Relaxed structures: Cd3HgSe2Te2

The amount of As in strained Cd3HgSe2Te2 was varied, by putting it in place of one Te atom (next to 4 Cd) in cells of 32 and 16 atoms. In each cell the atoms and the lattice normal to the strained plane relaxed.

Cd3HgSe2Te2 (Pmm2), under -1% of biaxial strain in the (001) plane ({001} on the underlying tetragonal axes), relaxed in LDA (VASP):
{"group": "Pmm2", "cell": {"a": 4.38, "b": 4.383, "c": 12.564}, "sites": [["Cd", "1a", 0, 0, 0.9817], ["Cd", "1d", 0.5, 0.5, 0.2491], ["Cd", "1d", 0.5, 0.5, 0.7511], ["Hg", "1a", 0, 0, 0.5175], ["Se", "1b", 0, 0.5, 0.6363], ["Se", "1c", 0.5, 0, 0.8662], ["Te", "1b", 0, 0.5, 0.1155], ["Te", "1c", 0.5, 0, 0.3826]]}

As substituting for Te (next to 4 Cd) in Cd3HgSe2Te2 (Pmm2), under -1% of biaxial strain in the (001) plane ({001} on the underlying tetragonal axes), 12.5% As, relaxed in LDA (VASP):
{"group": "Fmm2", "cell": {"a": 8.767, "b": 17.519, "c": 24.878}, "sites": [["As", "4a", 0, 0, 0.3085], ["Cd", "8b", 0.25, 0.25, 0.2409], ["Cd", "8c", 0, 0.1163, 0.3692], ["Cd", "8c", 0, 0.1239, 0.6264], ["Cd", "8c", 0, 0.1241, 0.8747], ["Cd", "8c", 0, 0.1253, 0.1263], ["Cd", "8d", 0.2309, 0, 0.2449], ["Hg", "8b", 0.25, 0.25, 0.0086], ["Hg", "8d", 0.2487, 0, 0.0078], ["Se", "4a", 0, 0, 0.068], ["Se", "4a", 0, 0, 0.5675], ["Se", "8c", 0, 0.2495, 0.5685], ["Se", "16e", 0.2497, 0.1238, 0.1842], ["Te", "4a", 0, 0, 0.8066], ["Te", "8c", 0, 0.2494, 0.3086], ["Te", "16e", 0.2458, 0.1253, 0.4402]]}

As substituting for Te (next to 4 Cd) in Cd3HgSe2Te2 (Pmm2), under -1% of biaxial strain in the (001) plane ({001} on the underlying tetragonal axes), 25% As, relaxed in LDA (VASP):
16
Lattice="4.3797 -4.3833 0 4.3797 4.3833 0 -4.3797 0 12.3134" pbc="T T T"
Te 4.38 -2.192 1.431
As 4.38 2.192 1.416
Cd 2.045 -2.192 2.943
Cd 2.334 2.192 2.943
Te 2.19 0 4.653
Te 6.57 0 4.653
Hg 0 0.037 6.351
Hg 4.38 -0.037 6.351
Se 0 -2.192 7.802
Se 0 2.192 7.872
Cd 2.155 -2.192 9.292
Cd 2.224 2.192 9.292
Se -2.19 0 10.719
Se 2.19 0 10.719
Cd 0 0.135 12.192
Cd 0 4.248 12.192
